Relaxed structures: MnFeNi2

Films of MnFeNi2 with (110) faces were cut to different thicknesses. Each has the bulk's composition, and bare surfaces. Indices refer to the conventional cell of the ordered crystal (Pmmm). On the tetragonal axes of the simpler crystal in which Mn and Fe aren't told apart, (110) is of the type {101}. The in-plane lattice was held at the bulk's, and all atoms relaxed.

The (110) surface of MnFeNi2 (Pmmm), 8.0 Å film, spin-polarized, not the ground state, relaxed in PBEsol (VASP):
16
Lattice="4.9003 0 0 0 4.3085 0 0 0 19.0357" pbc="T T F"
Mn 2.45 3.132 6.237
Ni 1.207 0.949 6.488
Ni 3.694 0.949 6.488
Fe 0 3.094 6.519
Fe 0 1.564 8.533
Mn 2.45 1.586 8.465
Ni 1.232 3.715 8.469
Ni 3.668 3.715 8.469
Fe 0 0.135 10.503
Mn 2.45 0.113 10.571
Ni 1.232 2.292 10.566
Ni 3.668 2.292 10.566
Ni 1.207 0.75 12.548
Ni 3.694 0.75 12.548
Fe 0 2.913 12.516
Mn 2.45 2.875 12.798
